Relaxed structures: FePt4Ni4

In FePt4Ni4, a fraction x of the Pt atoms was replaced by Mn. Every composition used one cell of 9 atoms with 4 of these sites, and the atoms and the lattice relaxed.

FePt4Ni4 (I4/mmm), spin-polarized, relaxed in HSE06 (doubtful):
{"group": "I4/mmm", "cell": {"a": 7.829, "c": 3.91}, "sites": [["Fe", "2a", 0, 0, 0], ["Ni", "8h", 0.1621, 0.1621, 0.5], ["Pt", "8i", 0, 0.3221, 0]]}

FeMnPt3Ni4 (Imm2), spin-polarized, relaxed in HSE06 (doubtful):
{"group": "Imm2", "cell": {"a": 3.774, "b": 7.927, "c": 8.063}, "sites": [["Fe", "2a", 0, 0, 0.0046], ["Mn", "2a", 0, 0, 0.6665], ["Ni", "4d", 0, 0.3366, 0.3342], ["Ni", "4d", 0, 0.3386, 0.6666], ["Pt", "2a", 0, 0, 0.3216], ["Pt", "4d", 0, 0.3219, 0.0029]]}

FeMn2Pt2Ni4 (Immm), spin-polarized, not the ground state, relaxed in r2SCAN (doubtful):
{"group": "Immm", "cell": {"a": 3.522, "b": 8.0, "c": 8.082}, "sites": [["Fe", "2a", 0, 0, 0], ["Mn", "4g", 0, 0.3269, 0], ["Ni", "8l", 0, 0.3357, 0.3439], ["Pt", "4i", 0, 0, 0.3234]]}

FeMn2Pt2Ni4 (Immm), spin-polarized, not the ground state, relaxed in HSE06 (doubtful):
{"group": "Immm", "cell": {"a": 3.426, "b": 8.297, "c": 8.484}, "sites": [["Fe", "2a", 0, 0, 0], ["Mn", "4i", 0, 0, 0.3289], ["Ni", "8l", 0, 0.3379, 0.3309], ["Pt", "4g", 0, 0.3236, 0]]}

FeMn4Ni4 (I4/mmm), spin-polarized, not the ground state, relaxed in PBEsol (doubtful):
{"group": "I4/mmm", "cell": {"a": 7.343, "c": 3.458}, "sites": [["Fe", "2a", 0, 0, 0], ["Mn", "8i", 0, 0.3416, 0], ["Ni", "8h", 0.1671, 0.1671, 0.5]]}
